MgRu6As2P2 (Amm2)

The starting structure is that of ScRh6P4 (P-6), with half of the P replaced by As and Rh replaced by Ru and Sc replaced by Mg in one ordered arrangement.

We optimised the atoms and lattice with plane-wave PBE in VASP, keeping the symmetry. We then ran r2SCAN (VASP) on the result. For comparison we relaxed it with the machine-learned potential PET-MAD-S 1.6.

Computing times, on virtual CPUs of a shared server
Method | k-points | One run
PBE (VASP) | 5×8×5 | 4.7 min on 1 CPU
r2SCAN (VASP) | 5×8×5 | 2.2 min on 6 CPUs
PET-MAD-S 1.6 | n/a | under 1 s on 1 CPU
One run is the wall time to compute the 11-atom cell from scratch, at fixed geometry with those k-points, plus any analysis of its bands, orbitals and charges, which differs between methods.

The density of states is a broadened average over interpolated bands, and can be 20% or more from the value at the Fermi level itself. The formation energy's elemental references include orthorhombic P.

Formation energy (eV/atom): PBE gives −0.393, PET-MAD-S 1.6 gives −0.433
Volume per atom (Å³): PBE gives 14.54, PET-MAD-S 1.6 gives 14.26
Bulk modulus (GPa): PET-MAD-S 1.6 gives 200
Density of states within 0.4 eV of E_F (states/eV per atom): PBE gives 0.63, r2SCAN gives 0.57

It has no band gap in PBE, and the states at the Fermi level are mainly Ru d.

At 0 K, PET-MAD-S 1.6 finds a vibration that is very soft or unstable.

data_MgRu6As2P2
_symmetry_space_group_name_H-M 'Amm2'
_symmetry_Int_Tables_number 38
_cell_length_a 3.635
_cell_length_b 7.062
_cell_length_c 12.459
_cell_angle_alpha 90
_cell_angle_beta 90
_cell_angle_gamma 90
loop_
_atom_site_label
_atom_site_fract_x
_atom_site_fract_y
_atom_site_fract_z
Mg1 0 0 0.0154
P1 0 0 0.6644
P2 0.5 0 0.1897
As1 0.5 0.224 0.4065
Ru1 0 0.1913 0.2625
Ru2 0 0 0.4654
Ru3 0.5 0.291 0.1006
Ru4 0.5 0 0.7925